Relaxed structures: InGaO3

The amount of Ge in InGaO3 was varied, by putting it in place of one Ga atom in cells of 40 and 20 atoms. In each cell the atoms and the lattice relaxed.

Ge substituting for Ga in InGaO3 (R32), 12.5% Ge, relaxed in PBE (VASP):
{"group": "R3", "cell": {"a": 10.733, "c": 14.132}, "sites": [["Ga", "3a", 0, 0, 0.6096], ["Ga", "9b", 0.0001, 0.4983, 0.6048], ["Ga", "9b", 0.1674, 0.3348, 0.7278], ["Ge", "3a", 0, 0, 0.3984], ["In", "3a", 0, 0, 0.1089], ["In", "3a", 0, 0, 0.8936], ["In", "9b", 0.1667, 0.3347, 0.2243], ["In", "9b", 0.1679, 0.8312, 0.4414], ["O", "9b", 0.0014, 0.8383, 0.0004], ["O", "9b", 0.0019, 0.1374, 0.4969], ["O", "9b", 0.0037, 0.84, 0.3358], ["O", "9b", 0.0071, 0.3352, 0.3321], ["O", "9b", 0.0279, 0.6936, 0.8344], ["O", "9b", 0.0285, 0.1939, 0.8329], ["O", "9b", 0.1658, 0.472, 0.8332], ["O", "9b", 0.1661, 0.6723, 0.3324]]}

Ge substituting for Ga in InGaO3 (R32), 25% Ge, relaxed in PBE (VASP):
20
Lattice="-2.693 4.6645 0 5.3861 0 0 -2.693 1.5548 -9.4391" pbc="T T T"
Ga -2.693 4.664 -8.577
In 2.693 1.555 -7.9
O 0.746 1.295 -7.074
O -1.944 3.371 -7.074
O 1.198 4.662 -7.074
In 0 3.11 -6.272
Ga -2.693 4.664 -5.618
O -0.937 1.599 -4.694
O 1.776 3.054 -4.694
O -0.84 4.676 -4.694
Ge 2.693 1.555 -3.799
In 0 3.11 -3.196
O 1.219 1.55 -2.399
O -1.96 2.834 -2.399
O 0.741 4.945 -2.399
In -2.693 4.664 -1.528
Ga 2.693 1.555 -0.801
O -0.866 1.508 -0.013
O 1.82 3.161 -0.013
O -0.954 4.66 -0.013
